Relaxed structures: TiAu4

Biaxial strain was applied to TiAu4 in the (001) plane. Positive strain is tensile. The atoms and the rest of the lattice relaxed, so that the only stress is the imposed one.

TiAu4 (Pnma), -0.75% biaxial strain in the (001) plane, relaxed in r2SCAN:
{"group": "Pnma", "cell": {"a": 4.943, "b": 4.78, "c": 14.273}, "sites": [["Au", "4c", 0.1525, 0.25, 0.0968], ["Au", "4c", 0.1614, 0.25, 0.503], ["Au", "4c", 0.1624, 0.25, 0.7017], ["Au", "4c", 0.1726, 0.25, 0.3056], ["Ti", "4c", 0.159, 0.25, 0.9007]]}

TiAu4 (Pnma), -0.75% biaxial strain in the (001) plane, relaxed in PBEsol:
{"group": "Pnma", "cell": {"a": 4.901, "b": 4.724, "c": 14.184}, "sites": [["Au", "4c", 0.1549, 0.25, 0.0977], ["Au", "4c", 0.1628, 0.25, 0.7013], ["Au", "4c", 0.1633, 0.25, 0.5021], ["Au", "4c", 0.173, 0.25, 0.3048], ["Ti", "4c", 0.1602, 0.25, 0.9012]]}

TiAu4 (Pnma), -0.75% biaxial strain in the (001) plane, relaxed in HSE06:
{"group": "Pnma", "cell": {"a": 4.937, "b": 4.777, "c": 14.228}, "sites": [["Au", "4c", 0.1521, 0.25, 0.097], ["Au", "4c", 0.1608, 0.25, 0.5028], ["Au", "4c", 0.1639, 0.25, 0.7015], ["Au", "4c", 0.1705, 0.25, 0.3054], ["Ti", "4c", 0.1583, 0.25, 0.9007]]}

TiAu4 (Pnma), +0.75% biaxial strain in the (001) plane, relaxed in r2SCAN:
{"group": "Pnma", "cell": {"a": 5.018, "b": 4.852, "c": 14.08}, "sites": [["Au", "4c", 0.1498, 0.25, 0.0968], ["Au", "4c", 0.1588, 0.25, 0.5032], ["Au", "4c", 0.159, 0.25, 0.7024], ["Au", "4c", 0.1705, 0.25, 0.3053], ["Ti", "4c", 0.1553, 0.25, 0.9007]]}

TiAu4 (Pnma), +0.75% biaxial strain in the (001) plane, relaxed in PBEsol:
{"group": "Pnma", "cell": {"a": 4.975, "b": 4.795, "c": 13.995}, "sites": [["Au", "4c", 0.1524, 0.25, 0.0978], ["Au", "4c", 0.1594, 0.25, 0.7019], ["Au", "4c", 0.1608, 0.25, 0.5023], ["Au", "4c", 0.1707, 0.25, 0.3047], ["Ti", "4c", 0.1567, 0.25, 0.9013]]}

TiAu4 (Pnma), +0.75% biaxial strain in the (001) plane, relaxed in HSE06:
{"group": "Pnma", "cell": {"a": 5.011, "b": 4.85, "c": 14.05}, "sites": [["Au", "4c", 0.1493, 0.25, 0.097], ["Au", "4c", 0.1582, 0.25, 0.5031], ["Au", "4c", 0.1605, 0.25, 0.7023], ["Au", "4c", 0.1677, 0.25, 0.3052], ["Ti", "4c", 0.1546, 0.25, 0.9007]]}

TiAu4 (Pnma), +1.5% biaxial strain in the (001) plane, relaxed in r2SCAN:
{"group": "Pnma", "cell": {"a": 5.055, "b": 4.888, "c": 14.0}, "sites": [["Au", "4c", 0.149, 0.25, 0.0968], ["Au", "4c", 0.1574, 0.25, 0.7028], ["Au", "4c", 0.1578, 0.25, 0.5033], ["Au", "4c", 0.1703, 0.25, 0.3052], ["Ti", "4c", 0.1537, 0.25, 0.9008]]}

TiAu4 (Pnma), +1.5% biaxial strain in the (001) plane, relaxed in PBEsol:
{"group": "Pnma", "cell": {"a": 5.013, "b": 4.831, "c": 13.916}, "sites": [["Au", "4c", 0.1512, 0.25, 0.0978], ["Au", "4c", 0.158, 0.25, 0.7022], ["Au", "4c", 0.1597, 0.25, 0.5024], ["Au", "4c", 0.1699, 0.25, 0.3045], ["Ti", "4c", 0.1551, 0.25, 0.9012]]}

TiAu4 (Pnma), +1.5% biaxial strain in the (001) plane, relaxed in HSE06:
{"group": "Pnma", "cell": {"a": 5.049, "b": 4.886, "c": 13.975}, "sites": [["Au", "4c", 0.1482, 0.25, 0.0969], ["Au", "4c", 0.1572, 0.25, 0.5032], ["Au", "4c", 0.1591, 0.25, 0.7027], ["Au", "4c", 0.1669, 0.25, 0.3051], ["Ti", "4c", 0.153, 0.25, 0.9007]]}

TiAu4 (Pnma), +1.5% biaxial strain in the (001) plane, other dimensions held, relaxed in r2SCAN:
{"group": "Pnma", "cell": {"a": 5.055, "b": 4.888, "c": 14.172}, "sites": [["Au", "4c", 0.1493, 0.25, 0.0964], ["Au", "4c", 0.1582, 0.25, 0.7027], ["Au", "4c", 0.1584, 0.25, 0.5035], ["Au", "4c", 0.1717, 0.25, 0.3057], ["Ti", "4c", 0.1545, 0.25, 0.9006]]}

TiAu4 (Pnma), +1.5% biaxial strain in the (001) plane, other dimensions held, relaxed in PBEsol:
{"group": "Pnma", "cell": {"a": 5.013, "b": 4.831, "c": 14.084}, "sites": [["Au", "4c", 0.1519, 0.25, 0.0976], ["Au", "4c", 0.1589, 0.25, 0.7021], ["Au", "4c", 0.1605, 0.25, 0.5025], ["Au", "4c", 0.1714, 0.25, 0.3049], ["Ti", "4c", 0.156, 0.25, 0.9012]]}

TiAu4 (Pnma), +1.5% biaxial strain in the (001) plane, other dimensions held, relaxed in HSE06:
{"group": "Pnma", "cell": {"a": 5.049, "b": 4.886, "c": 14.133}, "sites": [["Au", "4c", 0.1487, 0.25, 0.0966], ["Au", "4c", 0.1578, 0.25, 0.5034], ["Au", "4c", 0.1601, 0.25, 0.7025], ["Au", "4c", 0.1682, 0.25, 0.3055], ["Ti", "4c", 0.1538, 0.25, 0.9006]]}
